Cu2Cd3Sn3O8 (P4mm)

Cu2Cd3Sn3O8 was derived from Mg2Cd3Sn3O8 (P4mm; itself made from SnO by substitution) by replacing Mg by Cu.

Method
We optimised the atoms and lattice with plane-wave PBE+D3(BJ) in VASP, keeping the symmetry.

Computing times, on virtual CPUs of a shared server
Method | k-points | One run
PBE+D3(BJ) (VASP) | 7×7×2 | 2.7 min on 8 CPUs
r2SCAN+D3(BJ) (VASP) | 7×7×2 | 28 min on 6 CPUs
One run is the wall time to compute the 16-atom cell from scratch, at fixed geometry with those k-points, plus any analysis of its bands, orbitals and charges, which differs between methods.

A machine-learned potential finds that this structure, once disturbed, distorts and gains at least 101 meV per atom. The density of states is a broadened average over interpolated bands, and can be 20% or more from the value at the Fermi level itself. PBE+D3(BJ) often misses the gap of magnetic compounds like this one. The spins were started parallel, and another order may lie lower.

Properties
Property | PBE+D3(BJ)
Formation energy (eV/atom) | −0.855
Spin moment per atom (μB) | 0.01
Volume per atom (Å³) | 14.14
Density of states within 0.4 eV of E_F (states/eV per atom) | 0.26

It has no band gap in PBE+D3(BJ).

Structure
The crystal is tetragonal (P4mm). Its primitive cell in extended XYZ format, in Å:
16
Lattice="3.8559 0 0 0 3.8559 0 0 0 15.2192" pbc="T T T"
O 1.928 0 14.177
O 0 1.928 14.177
O 1.928 0 3.752
O 0 1.928 3.752
O 1.928 0 8.238
O 0 1.928 8.238
O 1.928 0 11.559
O 0 1.928 11.559
Cu 0 0 8.628
Cu 1.928 1.928 14.476
Cd 0 0 0.72
Cd 0 0 4.899
Cd 1.928 1.928 10.426
Sn 1.928 1.928 2.731
Sn 1.928 1.928 7.032
Sn 0 0 12.608